Trigonal In3GaAsSb3 from first principles

The starting structure is that of InSb (F-43m), with 1/4 of the In replaced by Ga and 1/4 of the Sb replaced by As in one ordered arrangement.

How was it computed?
The geometry is from r2SCAN (our DFT code, 500 eV cutoff) under symmetry constraints. Values from PBEsol (our DFT code) follow a separate relaxation.

Computing times, on virtual CPUs of a shared AMD EPYC server
Method | k-points | One run
r2SCAN (our DFT code) | 7×7×7 | 1.8 min on 1 CPU
PBEsol (our DFT code) | 7×7×7 | 69 s on 1 CPU
TASK (VASP) | 7×7×7 | not given
r2SCAN+rVV10 (our DFT code) | 7×7×7 | 68 s on 1 CPU
HSE06 (VASP) | 4×4×4 | not given
HISS (our DFT code) | 4×4×4 | 1.9 min on 2 CPUs
One run is the wall time to compute the 8-atom cell from scratch, at fixed geometry with those k-points, plus any analysis of its bands, orbitals and charges, which differs between methods. Semilocal runs correct the energies, forces and stresses of HISS (our DFT code) for a coarse k-mesh, and a single run's time leaves them out.

For the thermal conductivity, force constants were fitted to randomly displaced supercells, with k-meshes of their own, for the phonons' Boltzmann equation with three-phonon, four-phonon and isotope scattering. The crystal is perfect, ordered and at its 0 K volume, and conduction and scattering by electrons are left out. With r2SCAN or PBEsol, half of about 90 measured crystals came within a fifth and nine in ten within a factor of 2, not counting the softest and most anharmonic, for which no value is given. Where a gap was too narrow for Born charges, long-range dipole forces are left out, which in tests changed a value by up to about 10%. A random alloy can conduct several times less than an ordered one, and tens of times less if its masses differ widely. A learned potential lacks long-range dipole forces, and is typically 10 to 25% from DFT.

Where are the atoms?
The crystal is trigonal (R3m). Its primitive cell in POSCAR format:
In3GaAsSb3
1.0
-4.4848 0 0
2.2424 -3.884 0
2.2424 1.2947 14.6666
Ga As In Sb
1 1 3 3
Direct
0.4978 0.7489 0.2467
0.8768 0.9384 0.8151
0.997 0.9985 0.9955
0.5069 0.2535 0.7604
0.9976 0.4988 0.4964
0.3779 0.189 0.5669
0.8688 0.4344 0.3031
0.3772 0.6886 0.0658

What does the calculation predict?
Method | Formation energy (eV/atom) | Volume per atom (Å³) | Mean lattice thermal conductivity at 300 K (W/(m K)) | Bulk modulus (GPa)
r2SCAN | −0.251 | 31.93 | 12.1 | n/a
PBEsol | −0.092 | 31.48 | 9.7 | 47

It has no band gap in r2SCAN. BLYP in the program VASP disagrees on the volume per atom, giving 35.52 Å³. The hybrid HISS in our DFT code disagrees on the band gap, giving 0.27 eV.

What is known of its stability?
At 0 K, r2SCAN finds no imaginary vibration at the zone centre.